Relaxed structures: TiSi

One point defect at a time was put into TiSi: Ti-on-Si antisite; Ti interstitial. The perfect cell has 32 atoms. Its lattice was held, and the atoms relaxed.

A neutral Ti-on-Si antisite in TiSi (Pnma), 32-atom cell, relaxed in r2SCAN (VASP):
32
Lattice="-6.5092 0 -4.9909 6.5092 0 -4.9909 0 -7.2687 -4.9909" pbc="T T T"
Si 0.406 -6.36 -11.704
Ti 3.478 -6.36 -10.9
Si -3 -6.36 -10.748
Ti -1.145 -4.573 -10.61
Ti -5.353 -6.36 -9.325
Ti 1.157 -6.36 -9.292
Si -3.53 -4.564 -9.269
Si 2.986 -4.537 -9.28
Ti 1.148 -2.687 -9.331
Ti -2.005 -6.36 -8.3
Si 6.219 -4.562 -8.167
Si -0.259 -4.514 -8.204
Si -0.29 -0.889 -8.167
Ti 4.386 -6.36 -8.143
Ti -2.113 -2.734 -8.112
Ti 4.396 -2.718 -8.112
Ti -4.428 -4.406 -6.854
Ti 2.081 -1.046 -6.854
Ti 2.085 -4.544 -6.838
Ti -4.424 -0.907 -6.838
Si 0.212 -6.36 -6.738
Si -6.251 -2.721 -6.743
Si 0.258 -2.73 -6.743
Si 3.538 -2.76 -5.69
Si -2.971 -2.692 -5.69
Ti -1.145 -4.489 -5.586
Ti 5.364 -0.963 -5.586
Ti -1.145 -0.878 -5.62
Ti 1.148 -2.765 -4.34
Si -3.53 -0.887 -4.278
Si 2.986 -0.914 -4.289
Si -0.259 -0.938 -3.213

A neutral Ti-on-Si antisite in TiSi (Pnma), 32-atom cell, relaxed in PBE (VASP):
32
Lattice="-6.5323 0 -5.0059 6.5323 0 -5.0059 0 -7.2947 -5.0059" pbc="T T T"
Si 0.419 -6.383 -11.733
Ti 3.455 -6.383 -10.948
Si -3.006 -6.383 -10.786
Ti -1.147 -4.59 -10.645
Ti 1.154 -2.695 -9.357
Ti -5.367 -6.383 -9.35
Ti 1.164 -6.383 -9.316
Si -3.54 -4.581 -9.289
Si 2.995 -4.555 -9.304
Ti -2.006 -6.383 -8.321
Ti 4.402 -6.383 -8.174
Si 6.241 -4.578 -8.197
Si -0.259 -4.531 -8.236
Si -0.292 -0.893 -8.197
Ti -2.118 -2.742 -8.138
Ti 4.414 -2.73 -8.138
Ti 2.094 -4.558 -6.857
Ti -4.448 -4.406 -6.874
Ti 2.084 -1.065 -6.874
Ti -4.438 -0.913 -6.857
Si 0.226 -6.383 -6.754
Si -6.281 -2.724 -6.754
Si 0.251 -2.747 -6.754
Si 3.558 -2.771 -5.711
Si -2.974 -2.7 -5.711
Ti -1.157 -4.524 -5.605
Ti -1.147 -0.881 -5.639
Ti 5.375 -0.947 -5.605
Ti 1.154 -2.776 -4.351
Si -3.54 -0.89 -4.283
Si 2.995 -0.916 -4.298
Si -0.259 -0.94 -3.23

A neutral Ti interstitial in TiSi (Pnma), 32-atom cell, relaxed in r2SCAN (VASP):
33
Lattice="-6.5092 0 -4.9909 6.5092 0 -4.9909 0 -7.2687 -4.9909" pbc="T T T"
Si 0.323 -6.406 -11.715
Si 3.536 -6.395 -10.699
Si -2.868 -6.396 -10.622
Ti -1.083 -4.543 -10.644
Ti -5.26 -6.657 -9.283
Ti 1.197 -6.34 -9.297
Si 3.032 -4.543 -9.31
Ti 1.197 -2.745 -9.297
Ti -3.488 -4.543 -9.031
Si -0.339 -4.543 -8.26
Si 6.368 -4.543 -8.197
Ti -2.019 -6.452 -8.073
Ti 4.482 -6.314 -8.11
Ti 4.482 -2.772 -8.11
Ti -2.019 -2.634 -8.073
Si -0.266 -0.937 -8.149
Ti 2.473 -4.543 -7
Si 0.366 -6.312 -6.772
Si 0.366 -2.773 -6.772
Ti -4.349 -0.879 -6.831
Ti 2.16 -0.938 -6.831
Ti -4.442 -4.543 -6.673
Si -6.186 -2.679 -6.724
Ti -1.349 -4.543 -5.675
Si -2.974 -2.691 -5.709
Si 3.641 -2.69 -5.631
Ti -1.075 -0.952 -5.59
Ti 5.434 -0.865 -5.59
Si 0.949 -4.543 -5.261
Ti 1.25 -2.429 -4.292
Si -3.408 -0.984 -4.223
Si 3.101 -0.834 -4.223
Si -0.266 -0.88 -3.158
